Relaxed structures: ScCoCuSn

One point defect at a time was put into ScCoCuSn: Sc vacancy; Co-on-Sc antisite; Co vacancy. The perfect cell has 32 atoms. Its lattice was held, and the atoms relaxed.

ScCoCuSn (F-43m), relaxed in AM05 (SIESTA):
{"group": "F-43m", "cell": {"a": 6.209}, "sites": [["Co", "4d", 0.25, 0.25, 0.75], ["Cu", "4c", 0.25, 0.25, 0.25], ["Sc", "4a", 0, 0, 0], ["Sn", "4b", 0, 0, 0.5]]}

A neutral Sc vacancy in ScCoCuSn (F-43m), 32-atom cell, relaxed in r2SCAN (our DFT code):
{"group": "F-43m", "cell": {"a": 12.505}, "sites": [["Co", "16e", 0.1227, 0.1227, 0.6227], ["Co", "16e", 0.1251, 0.1251, 0.1251], ["Cu", "16e", 0.0728, 0.0728, 0.9272], ["Cu", "16e", 0.1273, 0.1273, 0.3727], ["Sc", "4b", 0, 0, 0.5], ["Sc", "24g", 0.0128, 0.25, 0.75], ["Sn", "4c", 0.25, 0.25, 0.25], ["Sn", "4d", 0.25, 0.25, 0.75], ["Sn", "24f", 0, 0, 0.2548]]}

A neutral Sc vacancy in ScCoCuSn (F-43m), 32-atom cell, relaxed in PBEsol (our DFT code):
{"group": "F-43m", "cell": {"a": 12.431}, "sites": [["Co", "16e", 0.1229, 0.1229, 0.6229], ["Co", "16e", 0.1253, 0.1253, 0.1253], ["Cu", "16e", 0.0736, 0.0736, 0.9264], ["Cu", "16e", 0.1275, 0.1275, 0.3725], ["Sc", "4b", 0, 0, 0.5], ["Sc", "24g", 0.0126, 0.25, 0.75], ["Sn", "4c", 0.25, 0.25, 0.25], ["Sn", "4d", 0.25, 0.25, 0.75], ["Sn", "24f", 0, 0, 0.255]]}

A neutral Co-on-Sc antisite in ScCoCuSn (F-43m), 32-atom cell, spin-polarized, relaxed in r2SCAN (our DFT code):
{"group": "F-43m", "cell": {"a": 12.505}, "sites": [["Co", "4a", 0, 0, 0], ["Co", "16e", 0.1122, 0.1122, 0.1122], ["Co", "16e", 0.1249, 0.1249, 0.6249], ["Cu", "16e", 0.1188, 0.1188, 0.8812], ["Cu", "16e", 0.1248, 0.1248, 0.3752], ["Sc", "4b", 0, 0, 0.5], ["Sc", "24g", 0.0007, 0.25, 0.25], ["Sn", "4c", 0.25, 0.25, 0.25], ["Sn", "4d", 0.25, 0.25, 0.75], ["Sn", "24f", 0, 0, 0.2535]]}

A neutral Co-on-Sc antisite in ScCoCuSn (F-43m), 32-atom cell, spin-polarized, relaxed in PBEsol (our DFT code):
{"group": "F-43m", "cell": {"a": 12.431}, "sites": [["Co", "4a", 0, 0, 0], ["Co", "16e", 0.1118, 0.1118, 0.1118], ["Co", "16e", 0.1253, 0.1253, 0.6253], ["Cu", "16e", 0.1158, 0.1158, 0.8842], ["Cu", "16e", 0.1245, 0.1245, 0.3755], ["Sc", "4b", 0, 0, 0.5], ["Sc", "24g", 0.0015, 0.25, 0.75], ["Sn", "4c", 0.25, 0.25, 0.25], ["Sn", "4d", 0.25, 0.25, 0.75], ["Sn", "24f", 0, 0, 0.2536]]}

A neutral Co vacancy in ScCoCuSn (F-43m), 32-atom cell, relaxed in r2SCAN (our DFT code):
{"group": "F-43m", "cell": {"a": 12.505}, "sites": [["Co", "4c", 0.25, 0.25, 0.25], ["Co", "24f", 0, 0, 0.2532], ["Cu", "4a", 0, 0, 0], ["Cu", "4b", 0, 0, 0.5], ["Cu", "24g", 0.0015, 0.25, 0.25], ["Sc", "16e", 0.1252, 0.1252, 0.1252], ["Sc", "16e", 0.1256, 0.1256, 0.6256], ["Sn", "16e", 0.1239, 0.1239, 0.8761], ["Sn", "16e", 0.1248, 0.1248, 0.3752]]}

A neutral Co vacancy in ScCoCuSn (F-43m), 32-atom cell, relaxed in PBEsol (our DFT code):
{"group": "F-43m", "cell": {"a": 12.431}, "sites": [["Co", "4c", 0.25, 0.25, 0.25], ["Co", "24f", 0, 0, 0.2531], ["Cu", "4a", 0, 0, 0], ["Cu", "4b", 0, 0, 0.5], ["Cu", "24g", 0.0018, 0.25, 0.25], ["Sc", "16e", 0.1251, 0.1251, 0.1251], ["Sc", "16e", 0.1261, 0.1261, 0.6261], ["Sn", "16e", 0.1242, 0.1242, 0.8758], ["Sn", "16e", 0.1247, 0.1247, 0.3753]]}

A neutral Co vacancy in ScCoCuSn (F-43m), 32-atom cell, relaxed in AM05 (SIESTA):
{"group": "F-43m", "cell": {"a": 12.419}, "sites": [["Co", "4c", 0.25, 0.25, 0.25], ["Co", "24f", 0, 0, 0.2524], ["Cu", "4a", 0, 0, 0], ["Cu", "4b", 0, 0, 0.5], ["Cu", "24g", 0.0034, 0.25, 0.25], ["Sc", "16e", 0.1247, 0.1247, 0.1247], ["Sc", "16e", 0.1264, 0.1264, 0.6264], ["Sn", "16e", 0.1245, 0.1245, 0.3755], ["Sn", "16e", 0.1248, 0.1248, 0.8752]]}
